Relaxed structures: MnFeCo

A uniaxial stress strained MnFeCo along [110]. Positive strain is tensile. The atoms and the rest of the lattice relaxed, so that the only stress is the imposed one.

MnFeCo (I4mm), spin-polarized, relaxed in BLYP (VASP) (doubtful):
{"group": "I4mm", "cell": {"a": 2.504, "c": 10.867}, "sites": [["Co", "2a", 0, 0, 0.3353], ["Fe", "2a", 0, 0, "2/3"], ["Mn", "2a", 0, 0, 0.998]]}

MnFeCo (I4mm), spin-polarized, relaxed in vdW-DF-cx (SIESTA) (doubtful):
{"group": "I4mm", "cell": {"a": 2.434, "c": 10.422}, "sites": [["Co", "2a", 0, 0, 0.3351], ["Fe", "2a", 0, 0, 0.6654], ["Mn", "2a", 0, 0, 0.9995]]}

MnFeCo (I4mm), -1% uniaxial strain along [110], spin-polarized, relaxed in PBEsol (Quantum ESPRESSO) (doubtful):
{"group": "Fmm2", "cell": {"a": 3.393, "b": 3.443, "c": 10.447}, "sites": [["Co", "4a", 0, 0, 0.6652], ["Fe", "4a", 0, 0, 0.3339], ["Mn", "4a", 0, 0, 0.0008]]}

MnFeCo (I4mm), -1% uniaxial strain along [110], spin-polarized, relaxed in BLYP (VASP) (doubtful):
{"group": "Fmm2", "cell": {"a": 3.505, "b": 3.559, "c": 10.896}, "sites": [["Co", "4a", 0, 0, 0.6646], ["Fe", "4a", 0, 0, 0.3334], ["Mn", "4a", 0, 0, 0.0021]]}

MnFeCo (I4mm), -1% uniaxial strain along [110], spin-polarized, relaxed in vdW-DF-cx (SIESTA) (doubtful):
{"group": "Fmm2", "cell": {"a": 3.406, "b": 3.453, "c": 10.448}, "sites": [["Co", "4a", 0, 0, 0.665], ["Fe", "4a", 0, 0, 0.3344], ["Mn", "4a", 0, 0, 0.0005]]}

MnFeCo (I4mm), -2% uniaxial strain along [110], spin-polarized, relaxed in PBEsol (Quantum ESPRESSO) (doubtful):
{"group": "Fmm2", "cell": {"a": 3.359, "b": 3.459, "c": 10.481}, "sites": [["Co", "4a", 0, 0, 0.6652], ["Fe", "4a", 0, 0, 0.3339], ["Mn", "4a", 0, 0, 0.0009]]}

MnFeCo (I4mm), -2% uniaxial strain along [110], spin-polarized, relaxed in BLYP (VASP) (doubtful):
{"group": "Fmm2", "cell": {"a": 3.47, "b": 3.577, "c": 10.926}, "sites": [["Co", "4a", 0, 0, 0.6645], ["Fe", "4a", 0, 0, 0.3334], ["Mn", "4a", 0, 0, 0.0021]]}

MnFeCo (I4mm), -2% uniaxial strain along [110], spin-polarized, relaxed in vdW-DF-cx (SIESTA) (doubtful):
{"group": "Fmm2", "cell": {"a": 3.372, "b": 3.47, "c": 10.488}, "sites": [["Co", "4a", 0, 0, 0.6652], ["Fe", "4a", 0, 0, 0.3339], ["Mn", "4a", 0, 0, 0.0008]]}

MnFeCo (I4mm), -3% uniaxial strain along [110], other dimensions held, spin-polarized, relaxed in PBEsol (Quantum ESPRESSO) (doubtful):
{"group": "Fmm2", "cell": {"a": 3.325, "b": 3.428, "c": 10.417}, "sites": [["Co", "4a", 0, 0, 0.6655], ["Fe", "4a", 0, 0, 0.3339], ["Mn", "4a", 0, 0, 0.0006]]}

MnFeCo (I4mm), -3% uniaxial strain along [110], other dimensions held, spin-polarized, relaxed in BLYP (VASP) (doubtful):
{"group": "Fmm2", "cell": {"a": 3.434, "b": 3.541, "c": 10.869}, "sites": [["Co", "4a", 0, 0, 0.6646], ["Fe", "4a", 0, 0, 0.3336], ["Mn", "4a", 0, 0, 0.0018]]}

MnFeCo (I4mm), -3% uniaxial strain along [110], other dimensions held, spin-polarized, relaxed in vdW-DF-cx (SIESTA) (doubtful):
{"group": "Fmm2", "cell": {"a": 3.337, "b": 3.44, "c": 10.429}, "sites": [["Co", "4a", 0, 0, 0.6651], ["Fe", "4a", 0, 0, 0.3345], ["Mn", "4a", 0, 0, 0.0004]]}
